Relaxed structures from a DFT study of interstitial O in Si3N4 (P63/m)

They can include metastable forms and reference structures, such as a clean host or a free molecule. Learned potentials proposed many of the starting structures, and made any amorphous part.

A periodic cell (N48OSi36, charge -2), relaxed in HSE06:
85
Lattice="3.8028 -6.5866 5.8122 -7.6055 0 5.8122 -3.8028 -6.5866 -5.8122" pbc="T T T"
N -2.816 -8.76 -2.179
N -6.169 -6.383 -2.16
N -2.451 -4.631 -2.176
N -1.358 -1.994 -0.751
N -1.036 -10.974 -0.735
Si -3.627 -9.276 -0.726
N -5.213 -8.575 -0.733
N -1.453 -6.805 -0.731
N -9.034 -6.734 -0.731
Si -6.237 -5.436 -0.728
Si -1.613 -5.083 -0.723
N -4.824 -4.431 -0.73
N -3.748 -2.261 0.632
Si -0.254 -10.505 0.744
N -7.622 -8.782 0.726
N -2.816 -8.783 0.73
N -0.021 -8.78 0.719
Si -6.03 -8.109 0.725
Si -1.417 -7.757 0.72
Si -8.999 -7.726 0.68
N -6.207 -6.383 0.728
N -2.434 -4.655 0.736
Si -4.01 -3.944 0.716
Si -2.187 -1.531 0.705
Si -2.569 -12.076 2.166
N -3.907 -11.008 2.194
N -1.092 -11.013 2.175
Si -3.64 -9.326 2.186
N -5.182 -8.521 2.173
N -9.051 -6.792 2.162
N -1.43 -6.801 2.169
Si -6.232 -5.435 2.182
Si 1.39 -5.425 2.189
Si -9.213 -5.063 2.18
Si -1.608 -5.073 2.202
N -7.619 -4.4 2.174
N -4.824 -4.424 2.172
N -0.011 -4.396 2.187
Si -7.385 -2.673 2.18
Si 0.188 -2.674 2.176
N -1.402 -1.985 2.183
Si -5.431 -0.959 3.494
Si -0.249 -10.522 3.61
N -2.797 -8.773 3.624
N -0.005 -8.801 3.598
N -7.638 -8.743 3.634
Si -6.022 -8.13 3.634
Si 1.595 -8.12 3.621
Si -1.389 -7.762 3.61
Si -9.023 -7.735 3.616
N -6.209 -6.389 3.635
N 1.394 -6.392 3.624
N -2.459 -4.613 3.646
Si -4.056 -3.846 3.638
N -6.547 -2.326 3.635
N -3.89 -2.152 3.639
Si -2.3 -1.529 3.63
N -6.135 -10.902 3.706
Si -7.796 -10.466 3.65
N -1.391 -6.813 5.047
Si -5.402 -11.582 5.101
N -3.787 -10.949 5.135
Si -3.575 -9.235 5.104
N -5.158 -8.507 5.104
Si -6.231 -5.444 5.087
Si 1.388 -5.437 5.074
Si -1.617 -5.087 5.108
N -7.628 -4.425 5.102
N -4.847 -4.413 5.092
N -0.015 -4.409 5.085
Si -7.384 -2.713 5.069
Si -6.025 -8.107 6.544
Si -1.271 -7.758 6.509
N 1.5 -6.394 6.492
N -2.479 -4.683 6.549
Si -4.025 -3.92 6.542
N -6.601 -2.18 6.531
N -6.254 -11.169 6.567
N -2.74 -8.735 6.554
N -6.206 -6.38 6.551
N -0.843 -6.804 7.846
N -5.187 -8.581 7.982
N -4.836 -4.374 8.011
Si -1.796 -5.297 8.076
O -2.903 -6.505 8.712

A periodic cell (N48OSi36, charge +2), relaxed in DD-RSH-CAM:
85
Lattice="3.8028 -6.5866 5.8122 -7.6055 0 5.8122 -3.8028 -6.5866 -5.8122" pbc="T T T"
N -6.219 -6.391 -2.165
N -2.422 -4.616 -2.159
N -2.779 -8.774 -2.147
Si -1.449 -7.699 -2.093
N -1.384 -1.956 -0.762
N -1.02 -11.098 -0.718
Si -3.673 -9.285 -0.732
N -5.234 -8.573 -0.735
N -9.002 -6.807 -0.693
N -1.467 -6.765 -0.667
Si -6.214 -5.442 -0.721
Si -1.596 -5.012 -0.695
N -4.821 -4.407 -0.719
Si -0.254 -10.714 0.747
O -0.535 -8.947 0.654
N -2.976 -8.715 0.735
Si -6.023 -8.089 0.728
N -6.189 -6.373 0.738
Si -4.018 -3.903 0.738
N -3.786 -2.2 0.709
Si -2.207 -1.526 0.711
N -7.603 -8.776 0.839
Si -8.991 -7.752 0.761
Si -1.697 -7.638 0.766
N -2.429 -4.6 0.752
Si -2.456 -12.052 2.196
Si -5.399 -11.685 2.187
N -1.024 -11.068 2.207
N -3.822 -10.999 2.187
Si -3.631 -9.302 2.204
N -5.205 -8.558 2.194
N -8.973 -6.827 2.249
N -1.447 -6.78 2.192
Si -6.219 -5.4 2.171
Si 1.389 -5.393 2.203
Si -9.183 -5.085 2.225
Si -1.593 -5.034 2.204
N -7.613 -4.389 2.184
N -4.82 -4.399 2.19
N 0.004 -4.376 2.193
Si -7.376 -2.683 2.161
Si 0.201 -2.659 2.184
N -1.38 -1.964 2.179
N 0.02 -8.798 3.541
Si -0.212 -10.513 3.641
N -2.687 -8.85 3.578
Si 1.596 -8.101 3.578
Si -5.828 -7.969 3.635
Si -1.354 -7.759 3.624
N 1.388 -6.385 3.613
N -6.2 -6.319 3.643
N -2.435 -4.614 3.65
Si -4.012 -3.901 3.643
N -6.609 -2.16 3.626
N -3.821 -2.194 3.64
Si -2.241 -1.523 3.624
Si -5.194 -1.159 3.647
N -6.201 -11.227 3.666
Si -7.776 -10.603 3.698
N -7.489 -8.767 4.125
N -4.858 -8.326 4.986
Si -5.363 -11.677 5.12
N -3.791 -10.977 5.103
Si -3.449 -9.29 5.06
N -1.405 -6.818 5.079
Si 1.329 -5.472 5.086
Si -6.22 -5.35 5.09
Si -1.615 -5.094 5.095
N -7.614 -4.36 5.097
N -4.814 -4.366 5.11
N -0.024 -4.408 5.09
Si -7.405 -2.64 5.083
N -7.097 -8.828 5.552
Si -5.721 -7.941 6.385
N -2.717 -8.808 6.547
Si -1.352 -7.749 6.548
N 1.382 -6.394 6.544
N -6.154 -6.311 6.538
N -6.24 -11.257 6.585
N -2.436 -4.639 6.556
Si -3.994 -3.902 6.567
N -6.598 -2.159 6.55
N -5.176 -8.535 7.898
N -1.408 -6.807 8.002
N -4.801 -4.358 8.047

A periodic cell (N48OSi36, charge +1, net moment 1 μB), relaxed in DD-RSH-CAM:
85
Lattice="3.8028 -6.5866 5.8122 -7.6055 0 5.8122 -3.8028 -6.5866 -5.8122" pbc="T T T"
N -2.795 -8.765 -2.174
N -2.4 -4.546 -2.216
N -6.3 -6.432 -2.137
N -1.525 -6.701 -0.785
Si -1.599 -4.98 -0.755
N -1.005 -11.147 -0.727
Si -3.626 -9.263 -0.738
N -5.203 -8.567 -0.724
N -8.995 -6.831 -0.745
Si -6.229 -5.456 -0.717
N -4.817 -4.446 -0.727
N -1.397 -1.962 -0.743
N 0.035 -8.331 0.609
N -2.821 -8.716 0.709
Si -6.024 -8.108 0.734
Si -8.986 -7.749 0.724
Si -1.594 -7.527 0.687
N -6.199 -6.388 0.739
N -2.42 -4.58 0.722
Si -4.026 -3.919 0.723
N -3.828 -2.21 0.712
Si -2.241 -1.543 0.718
Si -0.227 -11.009 0.776
N -7.608 -8.783 0.754
O -0.258 -9.43 1.191
Si -2.498 -12.109 2.215
Si -5.404 -11.659 2.174
N -3.809 -10.984 2.171
Si -3.613 -9.269 2.174
N -5.198 -8.56 2.194
N -8.988 -6.816 2.191
N -1.476 -6.748 2.192
Si -6.218 -5.433 2.179
Si 1.39 -5.37 2.201
Si -9.158 -5.098 2.189
Si -1.593 -5.011 2.187
N -7.596 -4.389 2.173
N -4.817 -4.424 2.178
N -0.001 -4.36 2.179
Si -7.397 -2.678 2.173
Si 0.198 -2.645 2.175
N -1.393 -1.964 2.175
N -0.984 -11.327 2.264
N -6.214 -11.208 3.641
Si -0.222 -10.545 3.626
N -2.778 -8.796 3.611
N -0.035 -8.803 3.619
Si -6.021 -8.084 3.643
Si 1.553 -8.116 3.617
Si -9.008 -7.74 3.639
Si -1.402 -7.748 3.626
N -6.21 -6.361 3.648
N 1.345 -6.393 3.603
N -2.425 -4.592 3.638
Si -4.012 -3.91 3.624
N -6.602 -2.161 3.617
N -3.818 -2.213 3.608
Si -2.24 -1.545 3.637
Si -5.182 -1.168 3.611
Si -7.797 -10.516 3.673
N -7.615 -8.783 3.766
Si -5.356 -11.709 5.06
N -3.797 -10.987 5.087
Si -3.569 -9.283 5.073
N -5.13 -8.513 5.071
N -1.427 -6.793 5.072
Si 1.319 -5.478 5.074
Si -6.212 -5.355 5.066
Si -1.607 -5.066 5.086
N -7.606 -4.351 5.079
N -4.811 -4.368 5.08
N -0.012 -4.39 5.09
Si -7.406 -2.636 5.074
N -6.192 -11.362 6.523
N -2.793 -8.765 6.532
Si -5.805 -7.908 6.504
Si -1.389 -7.743 6.526
N 1.341 -6.413 6.532
N -6.094 -6.25 6.534
N -2.439 -4.626 6.541
N -6.607 -2.146 6.534
Si -4.01 -3.905 6.551
N -5.186 -8.526 7.965
N -1.413 -6.794 7.977
N -4.808 -4.372 8.029

A periodic cell (N48OSi36), relaxed in DD-RSH-CAM:
85
Lattice="3.8028 -6.5866 5.8122 -7.6055 0 5.8122 -3.8028 -6.5866 -5.8122" pbc="T T T"
N -2.893 -8.788 -2.178
Si -1.451 -7.599 -2.179
O -3.192 -7.348 -2.179
N -6.221 -6.372 -2.181
N -2.413 -4.612 -2.179
N -1.042 -10.967 -0.729
Si -3.665 -9.296 -0.655
N -5.222 -8.58 -0.718
N -9.027 -6.78 -0.739
N -1.283 -6.748 -0.669
Si -6.231 -5.42 -0.73
Si -1.578 -5.044 -0.712
N -4.827 -4.402 -0.73
N -1.393 -1.955 -0.729
Si -0.219 -10.49 0.729
N -7.618 -8.776 0.716
N -0.008 -8.78 0.741
N -2.807 -8.742 0.733
Si -6.038 -8.09 0.733
Si -8.978 -7.72 0.72
Si -1.375 -7.732 0.733
N -6.192 -6.365 0.721
N -2.437 -4.607 0.732
Si -4.023 -3.904 0.724
N -3.824 -2.186 0.72
Si -2.239 -1.509 0.721
N -8.888 -6.746 2.127
Si 0.14 -2.708 2.109
Si -2.432 -12.005 2.183
Si -5.411 -11.641 2.182
N -3.819 -10.963 2.179
N -1.026 -10.99 2.181
Si -3.621 -9.243 2.193
N -5.211 -8.546 2.188
N -1.425 -6.799 2.193
Si -6.235 -5.416 2.176
Si 1.382 -5.426 2.179
Si -1.617 -5.081 2.184
Si -9.185 -5.043 2.164
N -7.603 -4.358 2.176
N -4.829 -4.397 2.176
N -0.018 -4.407 2.175
Si -7.409 -2.649 2.177
N -1.419 -1.994 2.169
N -6.252 -11.177 3.631
Si -0.205 -10.505 3.632
Si -7.834 -10.448 3.634
N -2.809 -8.752 3.638
N -0.012 -8.783 3.634
N -7.677 -8.729 3.634
Si -6.066 -8.085 3.635
Si 1.573 -8.097 3.63
Si -1.397 -7.749 3.638
N -6.2 -6.356 3.633
N 1.401 -6.369 3.634
N -2.444 -4.619 3.635
Si -4.026 -3.901 3.631
N -3.818 -2.187 3.627
N -6.602 -2.147 3.627
Si -2.228 -1.508 3.631
Si -5.192 -1.141 3.626
Si -5.409 -11.641 5.079
N -3.816 -10.967 5.084
Si -3.622 -9.249 5.087
N -5.21 -8.548 5.08
N -1.425 -6.795 5.085
Si -6.235 -5.414 5.087
Si 1.377 -5.427 5.089
Si -1.621 -5.079 5.088
N -7.603 -4.354 5.093
N -4.831 -4.395 5.086
N -0.022 -4.407 5.094
Si -7.406 -2.642 5.075
N -6.241 -11.192 6.533
N -2.81 -8.741 6.534
Si -6.028 -8.093 6.538
Si -1.402 -7.735 6.539
N -6.185 -6.366 6.542
N 1.401 -6.37 6.541
N -2.448 -4.617 6.54
Si -4.028 -3.899 6.538
N -6.605 -2.144 6.539
N -5.194 -8.542 7.992
N -1.422 -6.779 7.987
N -4.845 -4.376 7.998

A periodic cell (N48OSi36, charge -1, net moment 1 μB), relaxed in DD-RSH-CAM:
85
Lattice="3.8028 -6.5866 5.8122 -7.6055 0 5.8122 -3.8028 -6.5866 -5.8122" pbc="T T T"
N -2.802 -8.784 -2.182
N -6.195 -6.372 -2.2
N -2.409 -4.631 -2.194
N -1.014 -11.025 -0.726
Si -3.609 -9.277 -0.731
N -5.19 -8.576 -0.738
N -9.055 -6.805 -0.734
N -1.442 -6.811 -0.724
Si -6.252 -5.44 -0.734
Si -1.6 -5.08 -0.729
N -4.826 -4.428 -0.727
N -1.377 -1.97 -0.732
Si -0.193 -10.519 0.726
N -7.637 -8.822 0.713
N -2.797 -8.785 0.722
N -0.005 -8.8 0.722
Si -6.056 -8.126 0.699
Si -8.999 -7.756 0.722
Si -1.394 -7.761 0.723
N -6.358 -6.43 0.651
N -2.426 -4.594 0.718
Si -4.015 -3.889 0.719
N -3.801 -2.174 0.692
Si -2.214 -1.514 0.715
O -4.354 -6.286 2.117
Si -2.425 -12.011 2.169
Si -5.402 -11.665 2.169
N -3.814 -10.98 2.164
N -1.011 -11.01 2.174
Si -3.624 -9.255 2.172
N -5.239 -8.604 2.169
N -9.054 -6.825 2.177
N -1.382 -6.81 2.171
Si -5.957 -5.597 2.163
Si 1.358 -5.45 2.176
Si -9.12 -5.087 2.175
Si -1.62 -5.088 2.171
N -7.519 -4.475 2.17
N -0.019 -4.406 2.181
N -4.888 -4.176 2.174
Si -7.365 -2.769 2.17
Si 0.193 -2.69 2.174
N -1.384 -1.966 2.171
N -6.24 -11.223 3.623
Si -7.828 -10.526 3.626
Si -0.199 -10.525 3.63
N -7.638 -8.816 3.636
N -2.801 -8.772 3.619
N -0.003 -8.803 3.624
Si -6.054 -8.127 3.643
Si 1.595 -8.131 3.619
Si -9.004 -7.757 3.629
Si -1.39 -7.761 3.618
N 1.404 -6.4 3.629
N -2.433 -4.6 3.626
Si -4.02 -3.883 3.628
N -6.598 -2.189 3.63
Si -2.214 -1.508 3.626
Si -5.205 -1.164 3.628
N -6.325 -6.429 3.679
N -3.801 -2.17 3.651
Si -5.4 -11.666 5.081
N -3.818 -10.977 5.052
Si -3.608 -9.268 5.075
N -5.197 -8.582 5.082
N -1.425 -6.803 5.067
Si -6.256 -5.455 5.077
Si 1.376 -5.443 5.079
Si -1.604 -5.079 5.07
N -7.62 -4.399 5.101
N -4.838 -4.436 5.067
N -0.009 -4.408 5.08
Si -7.404 -2.688 5.079
N -6.211 -11.216 6.544
N -2.799 -8.767 6.521
Si -6.012 -8.128 6.543
Si -1.398 -7.75 6.524
N -6.203 -6.4 6.543
N 1.409 -6.378 6.533
N -2.441 -4.639 6.527
Si -4.036 -3.946 6.525
N -6.602 -2.195 6.535
N -5.165 -8.601 7.987
N -1.423 -6.804 7.981
N -4.834 -4.442 7.986

A periodic cell (N48OSi36, charge -2), relaxed in DD-RSH-CAM:
85
Lattice="3.8028 -6.5866 5.8122 -7.6055 0 5.8122 -3.8028 -6.5866 -5.8122" pbc="T T T"
N -2.82 -8.762 -2.18
N -6.175 -6.379 -2.162
N -2.445 -4.634 -2.175
N -1.363 -1.987 -0.75
N -1.032 -10.974 -0.733
Si -3.634 -9.275 -0.727
N -5.216 -8.569 -0.733
N -1.452 -6.81 -0.732
N -9.034 -6.737 -0.728
Si -6.235 -5.432 -0.729
Si -1.607 -5.088 -0.723
N -4.819 -4.433 -0.73
N -3.748 -2.264 0.634
Si -0.245 -10.504 0.742
N -7.621 -8.783 0.727
N -2.821 -8.785 0.729
N -0.022 -8.78 0.721
Si -6.033 -8.105 0.725
Si -1.42 -7.762 0.72
Si -9 -7.73 0.68
N -6.205 -6.378 0.728
N -2.429 -4.658 0.735
Si -4.004 -3.947 0.716
Si -2.193 -1.525 0.705
Si -2.555 -12.065 2.168
N -3.902 -11.012 2.194
N -1.078 -11.01 2.176
Si -3.648 -9.329 2.186
N -5.188 -8.522 2.174
N -9.05 -6.796 2.162
N -1.431 -6.808 2.169
Si -6.229 -5.43 2.181
Si 1.391 -5.42 2.189
Si -9.209 -5.068 2.181
Si -1.604 -5.08 2.2
N -7.618 -4.4 2.174
N -4.82 -4.422 2.172
N -0.011 -4.394 2.185
Si -7.393 -2.673 2.178
Si 0.183 -2.672 2.174
N -1.404 -1.978 2.181
Si -5.436 -0.954 3.493
Si -0.241 -10.521 3.613
N -2.803 -8.776 3.623
N -0.005 -8.801 3.6
N -7.637 -8.743 3.636
Si -6.025 -8.123 3.634
Si 1.591 -8.113 3.622
Si -1.394 -7.767 3.61
Si -9.025 -7.74 3.616
N -6.208 -6.382 3.635
N 1.396 -6.385 3.624
N -2.453 -4.62 3.644
Si -4.048 -3.849 3.638
N -6.559 -2.314 3.631
N -3.887 -2.158 3.637
Si -2.304 -1.524 3.63
N -6.137 -10.911 3.709
Si -7.791 -10.466 3.652
N -1.392 -6.819 5.046
Si -5.4 -11.586 5.101
N -3.787 -10.95 5.132
Si -3.582 -9.236 5.102
N -5.164 -8.507 5.103
Si -6.228 -5.436 5.088
Si 1.388 -5.432 5.076
Si -1.615 -5.094 5.108
N -7.627 -4.421 5.099
N -4.843 -4.41 5.092
N -0.017 -4.408 5.084
Si -7.39 -2.708 5.066
Si -6.028 -8.101 6.543
Si -1.273 -7.766 6.506
N -6.205 -6.374 6.55
N 1.49 -6.388 6.495
Si -4.019 -3.921 6.544
N -6.606 -2.181 6.529
N -6.248 -11.172 6.568
N -2.747 -8.738 6.552
N -2.478 -4.692 6.55
N -0.858 -6.816 7.839
N -5.192 -8.574 7.982
N -4.831 -4.376 8.012
Si -1.798 -5.309 8.079
O -2.876 -6.501 8.726

A periodic cell (N48OSi36, charge -1, net moment 1 μB), relaxed in HSE06:
85
Lattice="3.8028 -6.5866 5.8122 -7.6055 0 5.8122 -3.8028 -6.5866 -5.8122" pbc="T T T"
N -2.712 -9.006 -2.179
Si -1.641 -7.575 -2.158
N -6.226 -6.371 -2.172
N -2.363 -4.559 -2.169
O -3.269 -6.921 -2.075
N -1.007 -10.994 -0.709
Si -3.591 -9.276 -0.719
N -5.186 -8.594 -0.715
N -9.01 -6.768 -0.729
N -1.224 -6.734 -0.652
Si -6.213 -5.419 -0.725
Si -1.548 -5.041 -0.699
N -4.813 -4.391 -0.723
N -1.358 -1.949 -0.716
Si -0.2 -10.491 0.739
N -7.595 -8.773 0.714
N -2.778 -8.736 0.725
Si -6.007 -8.1 0.73
Si -8.956 -7.712 0.738
Si -1.347 -7.726 0.732
N -6.163 -6.369 0.724
N -2.422 -4.598 0.738
Si -4.004 -3.894 0.729
N -3.797 -2.176 0.73
Si -2.198 -1.513 0.74
N 0.016 -8.783 0.761
N -8.895 -6.739 2.138
Si -2.416 -12.005 2.194
Si -5.399 -11.622 2.193
N -3.798 -10.955 2.188
N -1.006 -10.992 2.194
Si -3.598 -9.233 2.182
N -5.194 -8.548 2.195
N -1.407 -6.795 2.199
Si -6.209 -5.42 2.182
Si 1.401 -5.429 2.185
Si -1.592 -5.074 2.186
Si -9.161 -5.039 2.171
N -7.572 -4.357 2.177
N -4.808 -4.39 2.181
N -0.001 -4.418 2.157
Si 0.218 -2.705 2.177
Si -7.377 -2.648 2.187
N -1.369 -1.995 2.183
N -6.247 -11.153 3.637
Si -0.18 -10.506 3.641
Si -7.851 -10.404 3.642
N 0.011 -8.78 3.647
N -7.692 -8.697 3.642
N -2.787 -8.745 3.638
Si -6.088 -8.091 3.637
Si 1.601 -8.101 3.641
Si -1.374 -7.743 3.643
N -6.156 -6.354 3.634
N 1.422 -6.375 3.643
N -2.423 -4.617 3.64
Si -4 -3.892 3.637
N -3.781 -2.176 3.63
N -6.568 -2.142 3.638
Si -2.175 -1.504 3.64
Si -5.157 -1.13 3.636
Si -5.398 -11.626 5.08
N -3.796 -10.961 5.091
Si -3.603 -9.242 5.085
N -5.193 -8.55 5.079
N -1.407 -6.788 5.091
Si -6.216 -5.421 5.09
Si 1.395 -5.425 5.1
Si -1.591 -5.064 5.097
N -4.81 -4.394 5.086
N -0.001 -4.409 5.123
N -7.572 -4.347 5.099
Si -7.368 -2.638 5.096
N -6.214 -11.172 6.541
N -2.786 -8.734 6.538
Si -6.005 -8.098 6.542
Si -1.375 -7.723 6.546
N -6.151 -6.372 6.546
N -2.431 -4.612 6.545
Si -4.011 -3.897 6.544
N 1.424 -6.374 6.555
N -6.569 -2.148 6.555
N -5.163 -8.539 7.999
N -1.403 -6.767 7.996
N -4.814 -4.399 7.994

A periodic cell (N48OSi36, charge -1, net moment 1 μB), relaxed in DD-RSH-CAM:
85
Lattice="3.8028 -6.5866 5.8122 -7.6055 0 5.8122 -3.8028 -6.5866 -5.8122" pbc="T T T"
N -2.796 -8.747 -2.173
N -6.199 -6.367 -2.167
N -2.436 -4.606 -2.17
N -1.029 -10.973 -0.716
Si -3.601 -9.256 -0.717
N -5.17 -8.523 -0.72
N -9.027 -6.769 -0.734
N -1.432 -6.789 -0.711
Si -6.228 -5.419 -0.719
Si -1.595 -5.063 -0.721
N -4.815 -4.412 -0.719
N -1.373 -1.955 -0.728
Si -0.224 -10.493 0.743
N -2.801 -8.776 0.743
N -0.007 -8.772 0.733
N -7.623 -8.736 0.725
Si -6.019 -8.088 0.735
Si -1.402 -7.751 0.74
Si -9.007 -7.71 0.725
N -6.203 -6.361 0.737
N -2.421 -4.622 0.733
Si -4.002 -3.917 0.73
N -3.78 -2.214 0.703
Si -2.207 -1.504 0.728
Si -2.514 -12 2.186
N -3.912 -11.011 2.186
N -1.058 -10.989 2.187
Si -3.644 -9.319 2.189
N -5.183 -8.51 2.187
N -9.032 -6.772 2.187
N -1.422 -6.795 2.187
Si -6.228 -5.409 2.187
Si 1.407 -5.407 2.186
Si -1.582 -5.071 2.184
Si -9.198 -5.042 2.189
N -7.607 -4.367 2.195
N -4.811 -4.409 2.184
N 0.006 -4.384 2.182
Si 0.206 -2.667 2.186
Si -7.396 -2.642 2.186
N -1.376 -1.957 2.185
Si -0.227 -10.493 3.632
N -2.803 -8.772 3.636
N -0.011 -8.773 3.635
N -7.619 -8.736 3.648
Si -6.017 -8.088 3.64
Si 1.585 -8.091 3.634
Si -9.004 -7.722 3.639
Si -1.404 -7.742 3.64
N -6.203 -6.357 3.641
N 1.408 -6.364 3.633
N -2.42 -4.624 3.628
Si -4.002 -3.916 3.638
N -6.566 -2.189 3.641
Si -2.207 -1.499 3.642
Si -5.157 -1.167 3.64
N -6.196 -11.042 3.701
Si -7.811 -10.452 3.659
N -3.78 -2.211 3.665
Si -5.395 -11.614 5.092
N -3.798 -10.962 5.119
Si -3.598 -9.249 5.1
N -5.175 -8.518 5.099
N -1.419 -6.786 5.095
Si -6.226 -5.413 5.095
Si 1.384 -5.418 5.09
Si -1.588 -5.045 5.096
N -7.613 -4.38 5.095
N -4.83 -4.391 5.086
N 0.006 -4.383 5.068
Si -7.396 -2.663 5.084
N -2.764 -8.772 6.545
Si -6.018 -8.088 6.55
Si -1.353 -7.759 6.54
N -6.204 -6.36 6.549
N 1.414 -6.37 6.536
N -2.4 -4.477 6.484
Si -4.009 -3.867 6.526
N -6.6 -2.159 6.543
N -6.238 -11.19 6.558
N -5.203 -8.574 7.999
N -1.179 -6.857 7.994
O -3.279 -6.256 8.026
Si -1.87 -5.218 8.002
N -4.83 -4.329 7.999

A periodic cell (N48OSi36, charge -1, atomic moments summing to 0.8 μB), relaxed in r2SCAN:
85
Lattice="3.8028 -6.5866 5.8122 -7.6055 0 5.8122 -3.8028 -6.5866 -5.8122" pbc="T T T"
N -2.709 -9.004 -2.174
Si -1.65 -7.57 -2.168
N -6.232 -6.369 -2.169
N -2.368 -4.569 -2.17
O -3.269 -6.886 -2.141
N -1.006 -10.994 -0.708
Si -3.59 -9.281 -0.714
N -5.181 -8.59 -0.713
N -9.006 -6.768 -0.728
N -1.237 -6.742 -0.654
Si -6.212 -5.417 -0.723
Si -1.553 -5.047 -0.698
N -4.815 -4.389 -0.723
N -1.359 -1.95 -0.713
Si -0.2 -10.496 0.741
N -7.592 -8.775 0.711
N -2.777 -8.744 0.728
Si -6.005 -8.098 0.731
Si -8.95 -7.713 0.737
Si -1.352 -7.733 0.732
N -6.157 -6.367 0.725
N -2.424 -4.598 0.735
Si -4.003 -3.894 0.729
N -3.798 -2.176 0.732
Si -2.2 -1.512 0.743
N 0.015 -8.786 0.763
N -8.854 -6.737 2.133
Si -2.417 -12.004 2.196
Si -5.401 -11.625 2.193
N -3.801 -10.956 2.189
N -1.007 -10.993 2.195
Si -3.601 -9.234 2.184
N -5.197 -8.549 2.196
N -1.413 -6.799 2.197
Si -6.206 -5.42 2.183
Si 1.403 -5.427 2.186
Si -1.593 -5.076 2.185
Si -9.151 -5.041 2.167
N -7.567 -4.353 2.174
N -4.807 -4.387 2.182
N -0.001 -4.417 2.159
Si 0.216 -2.702 2.179
Si -7.379 -2.643 2.187
N -1.37 -1.994 2.184
N -6.246 -11.151 3.637
Si -0.183 -10.51 3.64
Si -7.849 -10.403 3.643
N 0.01 -8.783 3.649
N -7.696 -8.695 3.644
N -2.788 -8.749 3.639
Si -6.091 -8.087 3.638
Si 1.6 -8.101 3.644
Si -1.377 -7.745 3.643
N -6.147 -6.351 3.636
N 1.421 -6.374 3.644
N -2.421 -4.616 3.64
Si -4 -3.894 3.638
N -3.781 -2.178 3.634
N -6.57 -2.14 3.639
Si -2.176 -1.5 3.643
Si -5.157 -1.132 3.638
Si -5.398 -11.628 5.081
N -3.798 -10.961 5.091
Si -3.608 -9.24 5.086
N -5.199 -8.552 5.079
N -1.407 -6.789 5.09
Si -6.214 -5.42 5.09
Si 1.398 -5.427 5.101
Si -1.592 -5.067 5.096
N -7.574 -4.35 5.101
N -4.812 -4.39 5.089
N 0.001 -4.411 5.123
Si -7.369 -2.638 5.099
N -6.214 -11.179 6.543
N -2.789 -8.73 6.537
Si -6.008 -8.099 6.544
Si -1.377 -7.724 6.546
N -6.15 -6.372 6.547
N -2.43 -4.614 6.544
Si -4.009 -3.898 6.545
N 1.425 -6.373 6.558
N -6.568 -2.142 6.56
N -5.166 -8.541 8.002
N -1.404 -6.768 7.997
N -4.813 -4.396 7.997

A periodic cell (N48OSi36, charge -1, atomic moments summing to 0.8 μB), relaxed in r2SCAN:
85
Lattice="3.8028 -6.5866 5.8122 -7.6055 0 5.8122 -3.8028 -6.5866 -5.8122" pbc="T T T"
N -2.792 -8.745 -2.174
N -6.201 -6.372 -2.168
N -2.44 -4.601 -2.169
N -1.032 -10.976 -0.718
Si -3.596 -9.256 -0.718
N -5.167 -8.525 -0.719
N -9.034 -6.761 -0.736
N -1.436 -6.783 -0.712
Si -6.232 -5.423 -0.719
Si -1.599 -5.057 -0.72
N -4.82 -4.415 -0.719
N -1.369 -1.959 -0.73
Si -0.23 -10.492 0.743
N -2.797 -8.776 0.743
N -0.008 -8.771 0.732
N -7.623 -8.735 0.725
Si -6.017 -8.091 0.735
Si -9.006 -7.703 0.724
Si -1.402 -7.746 0.738
N -6.206 -6.365 0.737
N -2.423 -4.617 0.735
Si -4.007 -3.919 0.729
N -3.781 -2.215 0.698
Si -2.204 -1.509 0.726
Si -2.515 -12.004 2.184
N -3.914 -11.013 2.184
N -1.064 -10.991 2.187
Si -3.64 -9.32 2.188
N -5.178 -8.511 2.187
N -9.033 -6.765 2.186
N -1.423 -6.79 2.185
Si -6.231 -5.413 2.188
Si 1.406 -5.412 2.186
Si -1.584 -5.066 2.184
Si -9.201 -5.036 2.19
N -7.608 -4.367 2.195
N -4.815 -4.412 2.184
N 0.006 -4.383 2.182
Si 0.21 -2.666 2.185
Si -7.392 -2.64 2.185
N -1.375 -1.962 2.184
Si -0.233 -10.494 3.632
N -2.798 -8.772 3.632
N -0.013 -8.773 3.634
N -7.62 -8.733 3.648
Si -6.015 -8.092 3.64
Si 1.586 -8.097 3.632
Si -9.004 -7.716 3.638
Si -1.404 -7.738 3.637
N -6.204 -6.362 3.641
N 1.406 -6.37 3.632
N -2.423 -4.619 3.629
Si -4.007 -3.915 3.639
N -6.558 -2.197 3.64
Si -2.206 -1.504 3.641
Si -5.163 -1.164 3.641
N -6.192 -11.02 3.701
Si -7.815 -10.45 3.659
N -3.783 -2.21 3.667
Si -5.399 -11.606 5.092
N -3.798 -10.962 5.12
Si -3.593 -9.249 5.098
N -5.168 -8.517 5.099
N -1.421 -6.783 5.093
Si -6.229 -5.419 5.095
Si 1.382 -5.424 5.088
Si -1.591 -5.042 5.096
N -7.614 -4.382 5.097
N -4.834 -4.395 5.088
N 0.005 -4.385 5.067
Si -7.391 -2.665 5.083
N -2.758 -8.775 6.542
Si -6.015 -8.092 6.549
Si -1.353 -7.758 6.533
N -6.204 -6.365 6.549
N 1.412 -6.375 6.535
N -2.406 -4.481 6.487
Si -4.015 -3.868 6.528
N -6.595 -2.157 6.542
N -6.241 -11.182 6.559
N -5.201 -8.581 7.998
N -1.166 -6.855 7.989
Si -1.87 -5.212 8.007
N -4.837 -4.328 8
O -3.263 -6.288 8.063
